Ta3Mn2B (P4132)

The starting structure is that of Mo3Re2C (P4132), with Re replaced by Mn, Mo replaced by Ta, and C replaced by B.

VASP relaxed the atoms and the lattice in PBE, with PBE PAW potentials (B, Mn_pv, Ta_pv), a 520 eV cutoff, Gaussian smearing of 0.1 eV and 4×4×4 k-points along the computed cell's own vectors. The spins are collinear and spin–orbit coupling is left out, so no moment has an orbital part. An atom's moment is the part within a sphere round it, so the atoms' moments needn't add up to the cell's. In a test, such moments on V to Ni lay typically 0.2 to 0.4 μB from measured ordered moments. In a test, a search of spin orders like the one below ended with antiparallel spins for three in four known antiferromagnets, and with parallel ones for seven in eight ferromagnets.

Computing times, on virtual CPUs of a shared server
Method | k-points | Work | Runs | Total CPU time
PBE (VASP) | 4×4×4 | 1 cell of 24 atoms, relaxed | 8 | 3.6 h
A total includes any relaxation, mostly from another method's geometry, and further runs for band edges, spin states, other properties or references, whose cells and meshes can differ.

The PBE formation energy is against the pure elements, each relaxed by the same method, and has no fitted corrections. In a test on known compounds, such values lay typically 0.05 eV per atom from measured enthalpies, and over 0.18 in one case of ten. It doesn't show whether the crystal is stable against other compounds.

The crystal is cubic (P4132). Its 24-atom cell in extended XYZ format, in Å:
24
Lattice="7.0839 0 0 0 7.0839 0 0 0 7.0839" pbc="T T T"
B 6.198 0.885 4.427
B 4.427 6.198 0.885
B 0.885 4.427 6.198
B 2.656 2.656 2.656
Mn 1.274 5.81 2.268
Mn 2.268 1.274 5.81
Mn 5.81 2.268 1.274
Mn 4.816 4.816 4.816
Mn 4.039 3.045 6.587
Mn 3.045 6.587 4.039
Mn 6.587 4.039 3.045
Mn 0.497 0.497 0.497
Ta 5.665 6.732 2.656
Ta 4.961 0.352 6.198
Ta 1.419 3.19 0.885
Ta 2.123 3.894 4.427
Ta 6.732 2.656 5.665
Ta 0.352 6.198 4.961
Ta 3.19 0.885 1.419
Ta 3.894 4.427 2.123
Ta 2.656 5.665 6.732
Ta 6.198 4.961 0.352
Ta 0.885 1.419 3.19
Ta 4.427 2.123 3.894

Spin moments in μB, in the same order of atoms:
PBE: 0.00 0.00 0.00 0.00 2.68 2.68 2.68 2.68 −2.68 −2.68 −2.68 −2.68 0.00 0.00 0.00 0.00 0.00 0.00 0.00 0.00 0.00 0.00 0.00 0.00

Property | Method and value
Net spin moment of the 24-atom cell | PBE gives 0.00 μB
Formation energy | PBE gives −0.020 eV/atom
Volume | PBE gives 14.81 Å³ per atom

In PBE the state given has antiparallel spins that cancel, and no gap or one of under 0.1 eV. Its spins started with sizes of 4 μB on Mn. The crystal was first relaxed from a start with parallel spins, and two other patterns of signs were then tried at that geometry. The lower lay 40 meV per atom of Mn below the first state, so it was relaxed in its turn and is the one given. The first had parallel spins, with a net moment of 15.83 μB for this cell. An order that wasn't tried may lie lower. The relaxation kept the symmetry of the atoms and their starting spins. Any distortions of under 0.02 Å were then averaged out.